Relaxed structures: Pt3TeSe5

One point defect at a time was put into Pt3TeSe5: Se-on-Te antisite; Pt vacancy (site 2 of 3). The perfect cell has 36 atoms. Its lattice was held, and the atoms relaxed.

Pt3TeSe5 (P3m1), relaxed in r2SCAN+D3(BJ) (VASP):
{"group": "P3m1", "cell": {"a": 3.792, "c": 15.438}, "sites": [["Pt", "1b", "1/3", "2/3", 0.3412], ["Pt", "1b", "1/3", "2/3", 0.6659], ["Pt", "1b", "1/3", "2/3", 0.9899], ["Se", "1a", 0, 0, 0.2595], ["Se", "1a", 0, 0, 0.5841], ["Se", "1a", 0, 0, 0.905], ["Se", "1c", "2/3", "1/3", 0.4235], ["Se", "1c", "2/3", "1/3", 0.7477], ["Te", "1c", "2/3", "1/3", 0.0833]]}

Pt3TeSe5 (P3m1), relaxed in PBE+D3(BJ) (VASP):
{"group": "P3m1", "cell": {"a": 3.824, "c": 14.535}, "sites": [["Pt", "1a", 0, 0, 0.0079], ["Pt", "1a", 0, 0, 0.3349], ["Pt", "1a", 0, 0, 0.6606], ["Se", "1b", "1/3", "2/3", 0.2488], ["Se", "1b", "1/3", "2/3", 0.5737], ["Se", "1c", "2/3", "1/3", 0.0973], ["Se", "1c", "2/3", "1/3", 0.4209], ["Se", "1c", "2/3", "1/3", 0.7464], ["Te", "1b", "1/3", "2/3", 0.9095]]}

A neutral Se-on-Te antisite in Pt3TeSe5 (P3m1), 36-atom cell, relaxed in r2SCAN+D3(BJ) (VASP):
{"group": "P3m1", "cell": {"a": 7.583, "c": 15.438}, "sites": [["Pt", "1b", "1/3", "2/3", 0.3381], ["Pt", "1b", "1/3", "2/3", 0.6663], ["Pt", "1b", "1/3", "2/3", 0.9924], ["Pt", "3d", 0.3293, 0.1646, 0.9929], ["Pt", "3d", 0.3332, 0.1666, 0.3393], ["Pt", "3d", 0.3334, 0.1667, 0.666], ["Se", "1a", 0, 0, 0.0743], ["Se", "1a", 0, 0, 0.4215], ["Se", "1a", 0, 0, 0.7478], ["Se", "1c", "2/3", "1/3", 0.2579], ["Se", "1c", "2/3", "1/3", 0.584], ["Se", "1c", "2/3", "1/3", 0.9132], ["Se", "3d", 0.0012, 0.5006, 0.4211], ["Se", "3d", 0.1658, 0.3315, 0.2569], ["Se", "3d", 0.1668, 0.3336, 0.5843], ["Se", "3d", 0.167, 0.3341, 0.9069], ["Se", "3d", 0.5001, 0.0003, 0.748], ["Te", "3d", 0.0007, 0.5004, 0.0861]]}

A neutral Se-on-Te antisite in Pt3TeSe5 (P3m1), 36-atom cell, relaxed in PBE+D3(BJ) (VASP):
{"group": "P3m1", "cell": {"a": 7.648, "c": 14.535}, "sites": [["Pt", "1b", "1/3", "2/3", 0.3374], ["Pt", "1b", "1/3", "2/3", 0.6657], ["Pt", "1b", "1/3", "2/3", 0.993], ["Pt", "3d", 0.3289, 0.1645, 0.994], ["Pt", "3d", 0.3331, 0.1666, 0.3387], ["Pt", "3d", 0.3335, 0.1667, 0.6653], ["Se", "1a", 0, 0, 0.0804], ["Se", "1a", 0, 0, 0.4253], ["Se", "1a", 0, 0, 0.7514], ["Se", "1c", "2/3", "1/3", 0.2531], ["Se", "1c", "2/3", "1/3", 0.5792], ["Se", "1c", "2/3", "1/3", 0.9098], ["Se", "3d", 0.0011, 0.5005, 0.4251], ["Se", "3d", 0.1658, 0.3316, 0.252], ["Se", "3d", 0.1668, 0.3336, 0.5794], ["Se", "3d", 0.1669, 0.3338, 0.9034], ["Se", "3d", 0.5001, 0.0002, 0.7518], ["Te", "3d", 0.0007, 0.5004, 0.092]]}

A neutral Pt vacancy (site 2 of 3) in Pt3TeSe5 (P3m1), 36-atom cell, relaxed in r2SCAN+D3(BJ) (VASP):
{"group": "P3m1", "cell": {"a": 7.583, "c": 15.438}, "sites": [["Pt", "1a", 0, 0, 0.0001], ["Pt", "1a", 0, 0, 0.6588], ["Pt", "3d", 0.0004, 0.5002, 0.0021], ["Pt", "3d", 0.0006, 0.5003, 0.3374], ["Pt", "3d", 0.5008, 0.0017, 0.6579], ["Se", "1b", "1/3", "2/3", 0.2576], ["Se", "1b", "1/3", "2/3", 0.5681], ["Se", "1b", "1/3", "2/3", 0.9134], ["Se", "1c", "2/3", "1/3", 0.4179], ["Se", "1c", "2/3", "1/3", 0.7441], ["Se", "3d", 0.1685, 0.3369, 0.7392], ["Se", "3d", 0.1731, 0.3462, 0.4226], ["Se", "3d", 0.3336, 0.1668, 0.577], ["Se", "3d", 0.3375, 0.1687, 0.9169], ["Se", "3d", 0.3435, 0.1717, 0.2517], ["Te", "1c", "2/3", "1/3", 0.1043], ["Te", "3d", 0.1663, 0.3325, 0.0938]]}
